Relaxed structures: K6Si2O7

Hydrostatic pressure was applied to K6Si2O7. The atoms and the lattice relaxed at each pressure.

K6Si2O7 (P21/c), at 4 GPa, relaxed in r2SCAN (VASP):
{"group": "P2_1/c", "cell": {"a": 6.272, "b": 8.728, "c": 10.547, "beta": 124.86}, "sites": [["K", "4e", 0.0235, 0.1491, 0.9158], ["K", "4e", 0.2023, 0.5231, 0.9457], ["K", "4e", 0.3979, 0.2181, 0.781], ["O", "2b", 0.5, 0, 0], ["O", "4e", 0.0598, 0.6565, 0.3606], ["O", "4e", 0.2687, 0.58, 0.206], ["O", "4e", 0.4941, 0.2125, 0.5679], ["Si", "4e", 0.3252, 0.6357, 0.3688]]}

K6Si2O7 (P21/c), at 4 GPa, relaxed in PBE (VASP):
{"group": "P2_1/c", "cell": {"a": 6.341, "b": 8.807, "c": 10.687, "beta": 124.75}, "sites": [["K", "4e", 0.0252, 0.1489, 0.9156], ["K", "4e", 0.2036, 0.5238, 0.9486], ["K", "4e", 0.3974, 0.2181, 0.7794], ["O", "2b", 0.5, 0, 0], ["O", "4e", 0.0609, 0.6566, 0.3639], ["O", "4e", 0.2651, 0.5809, 0.2071], ["O", "4e", 0.4951, 0.2121, 0.5672], ["Si", "4e", 0.324, 0.6361, 0.37]]}

K6Si2O7 (P21/c), at 8 GPa, relaxed in r2SCAN (VASP):
{"group": "P2_1/c", "cell": {"a": 6.135, "b": 8.614, "c": 10.33, "beta": 124.73}, "sites": [["K", "4e", 0.019, 0.1483, 0.9161], ["K", "4e", 0.1991, 0.5224, 0.94], ["K", "4e", 0.3986, 0.2172, 0.7837], ["O", "2b", 0.5, 0, 0], ["O", "4e", 0.0534, 0.6565, 0.3554], ["O", "4e", 0.2739, 0.579, 0.2025], ["O", "4e", 0.4909, 0.2109, 0.5692], ["Si", "4e", 0.3258, 0.636, 0.3661]]}

K6Si2O7 (P21/c), at 8 GPa, relaxed in PBE (VASP):
{"group": "P2_1/c", "cell": {"a": 6.196, "b": 8.676, "c": 10.437, "beta": 124.63}, "sites": [["K", "4e", 0.0215, 0.1486, 0.9166], ["K", "4e", 0.1998, 0.5224, 0.9419], ["K", "4e", 0.3985, 0.2172, 0.7824], ["O", "2b", 0.5, 0, 0], ["O", "4e", 0.0529, 0.6559, 0.3571], ["O", "4e", 0.271, 0.5798, 0.2027], ["O", "4e", 0.4928, 0.2102, 0.5688], ["Si", "4e", 0.324, 0.6364, 0.3666]]}

K6Si2O7 (P21/c), at 16 GPa, relaxed in r2SCAN (VASP):
{"group": "P2_1/c", "cell": {"a": 5.89, "b": 8.459, "c": 10.027, "beta": 124.28}, "sites": [["K", "4e", 0.0077, 0.1455, 0.9139], ["K", "4e", 0.1944, 0.523, 0.9322], ["K", "4e", 0.3992, 0.2142, 0.7883], ["O", "2b", 0.5, 0, 0], ["O", "4e", 0.0466, 0.6582, 0.3504], ["O", "4e", 0.2839, 0.5778, 0.1987], ["O", "4e", 0.4804, 0.2091, 0.5695], ["Si", "4e", 0.3294, 0.637, 0.3633]]}

K6Si2O7 (P21/c), at 16 GPa, relaxed in PBE (VASP):
{"group": "P2_1/c", "cell": {"a": 5.955, "b": 8.49, "c": 10.103, "beta": 124.27}, "sites": [["K", "4e", 0.0129, 0.1468, 0.9158], ["K", "4e", 0.1944, 0.5226, 0.9333], ["K", "4e", 0.3998, 0.2146, 0.7871], ["O", "2b", 0.5, 0, 0], ["O", "4e", 0.0448, 0.6572, 0.351], ["O", "4e", 0.2803, 0.5785, 0.198], ["O", "4e", 0.4841, 0.2077, 0.5698], ["Si", "4e", 0.3267, 0.6375, 0.3632]]}
